Relaxed structures: Cu2ZnAlTe4

In Cu2ZnAlTe4, a fraction x of the Zn atoms was replaced by Cd. Every composition used one cell of 16 atoms with 2 of these sites, and the atoms and the lattice relaxed.

Cu2ZnAlTe4 (Fmm2), relaxed in r2SCAN (VASP):
{"group": "Fmm2", "cell": {"a": 8.406, "b": 8.426, "c": 12.226}, "sites": [["Al", "4a", 0, 0, 0.5002], ["Cu", "8b", 0.25, 0.25, 0.25], ["Te", "8c", 0, 0.2495, 0.3701], ["Te", "8d", 0.2498, 0, 0.6301], ["Zn", "4a", 0, 0, 0.9996]]}

Cu2ZnAlTe4 (Fmm2), relaxed in PBEsol (Quantum ESPRESSO):
{"group": "Fmm2", "cell": {"a": 8.35, "b": 8.373, "c": 12.143}, "sites": [["Al", "4a", 0, 0, 0.5], ["Cu", "8b", 0.25, 0.25, 0.2498], ["Te", "8c", 0, 0.2493, 0.8692], ["Te", "8d", 0.2493, 0, 0.131], ["Zn", "4a", 0, 0, 0]]}

Cu4ZnCdAl2Te8 (Amm2), relaxed in PBEsol (Quantum ESPRESSO):
{"group": "Amm2", "cell": {"a": 8.479, "b": 8.458, "c": 12.149}, "sites": [["Al", "2a", 0, 0, 0.5007], ["Al", "2b", 0.5, 0, 0.9995], ["Cd", "2a", 0, 0, 0.9991], ["Cu", "8f", 0.254, 0.2466, 0.2498], ["Te", "4c", 0.2507, 0, 0.3705], ["Te", "4c", 0.2618, 0, 0.8623], ["Te", "4d", 0, 0.2402, 0.6385], ["Te", "4e", 0.5, 0.2491, 0.1292], ["Zn", "2b", 0.5, 0, 0.5005]]}

Cu2CdAlTe4 (Fmm2), relaxed in r2SCAN (VASP):
{"group": "Fmm2", "cell": {"a": 8.641, "b": 8.66, "c": 12.212}, "sites": [["Al", "4a", 0, 0, 0.5], ["Cd", "4a", 0, 0, 0.9999], ["Cu", "8b", 0.25, 0.25, 0.2498], ["Te", "8c", 0, 0.2372, 0.3646], ["Te", "8d", 0.2372, 0, 0.6356]]}

Cu2CdAlTe4 (Fmm2), relaxed in PBEsol (Quantum ESPRESSO):
{"group": "Fmm2", "cell": {"a": 8.576, "b": 8.594, "c": 12.131}, "sites": [["Al", "4a", 0, 0, 0.5], ["Cd", "4a", 0, 0, 0.9999], ["Cu", "8b", 0.25, 0.25, 0.2499], ["Te", "8c", 0, 0.2385, 0.3636], ["Te", "8d", 0.2386, 0, 0.6365]]}
